Cubic BaSrZnSeO6 from first principles

BaSrZnSeO6 was modelled from Ba2MgSeO6 (Fm-3m) by replacing Mg by Zn, then replacing 50% of the Ba by Sr in an ordered pattern.

The geometry is from HSE06 (our DFT code, 420 eV cutoff) under symmetry constraints. Single-point runs followed with mBJ (VASP). Values from r2SCAN (our DFT code) and the machine-learned potential MACE-MPA-0+D3(BJ) follow a separate relaxation.

Computing times, on virtual CPUs of a shared AMD EPYC server
Method | k-points | One run
HSE06 (our DFT code) | 5×5×5 | 54 s on 2 CPUs
r2SCAN (our DFT code) | 5×5×5 | 30 s on 1 CPU
mBJ (VASP) | 5×5×5 | not given
mBEEF (VASP) | 5×5×5 | not given
sX-LDA (VASP) | 3×3×3 | not given
MACE-MPA-0+D3(BJ) | n/a | under 1 s on 1 CPU
One run is the wall time to compute the 10-atom cell from scratch, at fixed geometry with those k-points, plus any analysis of its bands, orbitals and charges, which differs between methods. Semilocal runs correct the energies, forces and stresses of sX-LDA (VASP) for a coarse k-mesh, and a single run's time leaves them out.

The crystal is cubic (F-43m). Its primitive cell in extended XYZ format, in Å:
10
Lattice="0 3.925 3.925 3.925 0 3.925 3.925 3.925 0" pbc="T T T"
O 2.121 3.925 3.925
O 5.729 3.925 3.925
O 3.925 2.121 3.925
O 3.925 5.729 3.925
O 3.925 3.925 2.121
O 3.925 3.925 5.729
Zn 0 0 0
Se 3.925 3.925 3.925
Sr 1.963 1.963 1.963
Ba 5.888 5.888 5.888

Zn has 6 O at 2.12 Å; Se has 6 O at 1.80 Å.

Property | Method and value
Band gap (eV) | HSE06 gives 1.75, r2SCAN gives 0.40, mBJ gives 2.11
Formation energy (eV/atom) | HSE06 gives −1.789, r2SCAN gives −1.951, MACE-MPA-0+D3(BJ) gives −2.008
Volume per atom (Å³) | HSE06 gives 12.09, r2SCAN gives 12.15, MACE-MPA-0+D3(BJ) gives 12.49
Bulk modulus (GPa) | MACE-MPA-0+D3(BJ) gives 132
Harmonic-mean electron mass (m_e) | r2SCAN gives 0.184, mBJ gives 0.319
Harmonic-mean hole mass (m_e) | mBJ gives 1.53

At 0 K, HSE06 finds no imaginary vibration at the zone centre, though PBEsol in our DFT code finds a vibration that is very soft or unstable.